Tetragonal NaLaSi2O6 from first principles

This crystal was modelled from NaLaSn2O6 (P4/mmm; itself made from SrTiO3 by substitution) by replacing Sn by Pb, then replacing Pb by Si.

r2SCAN: meta-GGA DFT (VASP), gave the structure
HSEsol: hybrid DFT (VASP), at the r2SCAN geometry
PBEsol: plane-wave DFT (VASP), relaxed for itself
SevenNet-l3i5: machine-learned potential, relaxed for itself

Computing times, on virtual CPUs of a shared Intel Xeon server
Method | k-points | One run
r2SCAN (VASP) | 7×7×3 | not given
r2SCAN (GPAW) | 7×7×3 | 4.1 min on 2 CPUs
PBEsol (VASP) | 7×7×3 | not given
revTPSS (VASP) | 7×7×3 | not given
HSEsol (VASP) | 4×4×2 | not given
SevenNet-l3i5 | n/a | under 1 s on 1 CPU
One run is the wall time to compute the 10-atom cell from scratch, at fixed geometry with those k-points, plus any analysis of its bands, orbitals and charges, which differs between methods.

A machine-learned potential finds that this structure, once disturbed, distorts and gains at least 19 meV per atom.

The crystal is tetragonal (P4/mmm). Its primitive cell in extended XYZ format, in Å:
10
Lattice="3.5723 0 0 0 3.5723 0 0 0 7.4731" pbc="T T T"
O 0 1.786 1.861
O 1.786 0 1.861
O 1.786 1.786 0
O 0 1.786 5.612
O 1.786 0 5.612
O 1.786 1.786 3.737
Na 0 0 3.737
Si 1.786 1.786 2.053
Si 1.786 1.786 5.42
La 0 0 0

Property | r2SCAN | HSEsol | PBEsol | SevenNet-l3i5
Band gap (eV) | 3.99 | 4.93 | 3.21 | n/a
Formation energy (eV/atom) | −2.978 | n/a | −2.850 | −2.650
Volume per atom (Å³) | 9.54 | n/a | 9.52 | 9.82
Bulk modulus (GPa) | n/a | n/a | 227 | 172
Harmonic-mean electron mass (m_e) | 0.375 | n/a | 0.366 | n/a
Shear modulus (GPa) | n/a | n/a | 139 | 92
Debye temperature from elasticity (K) | n/a | n/a | 784 | 644

In r2SCAN the gap is indirect; the valence edge is mainly O p; the conduction edge is mainly Si s and O s.

At 0 K, PBEsol finds no imaginary vibration at the zone centre, though SevenNet-l3i5 finds it unstable, with imaginary vibration at the zone centre (down to 162i cm⁻¹).